PtGe3Se3Te (P4/mmm)

PtGe3Se3Te was derived from SnGe3Se3Te (P4/mmm; itself made from GeSe by substitution) by replacing Sn by Pt.

We optimised the atoms and lattice with plane-wave PBEsol in GPAW, keeping the symmetry. For comparison we relaxed it with the machine-learned potential MACE-MPA-0.

Computing times, on virtual CPUs of a shared server
Method | k-points | One run
PBEsol (GPAW) | 6×6×6 | 91 s on 2 CPUs
r2SCAN (VASP) | 6×6×6 | not given
MACE-MPA-0 | n/a | under 1 s on 1 CPU
One run is the wall time to compute the 8-atom cell from scratch, at fixed geometry with those k-points, plus any analysis of its bands, orbitals and charges, which differs between methods.

A machine-learned potential finds that this structure, once disturbed, distorts and gains at least 20 meV per atom. The density of states is a broadened average over interpolated bands, and can be 20% or more from the value at the Fermi level itself.

Tetragonal, P4/mmm (No. 123), with a = 5.542 Å, c = 5.445 Å
Ge 1a (0, 0, 0), 2e (0, 1/2, 1/2)
Se 1b (0, 0, 1/2), 2f (0, 1/2, 0)
Pt 1c (1/2, 1/2, 0)
Te 1d (1/2, 1/2, 1/2)

At 0 K, MACE-MPA-0 finds it unstable, with imaginary vibration at the zone centre (down to 62i cm⁻¹).

Property | Method and value
Formation energy (eV/atom) | PBEsol gives −0.147, MACE-MPA-0 gives −0.130
Volume per atom (Å³) | PBEsol gives 20.90, MACE-MPA-0 gives 22.29
Bulk modulus (GPa) | MACE-MPA-0 gives 72
Density of states at E_F (states/eV per atom) | PBEsol gives 0.31

It has no band gap in PBEsol.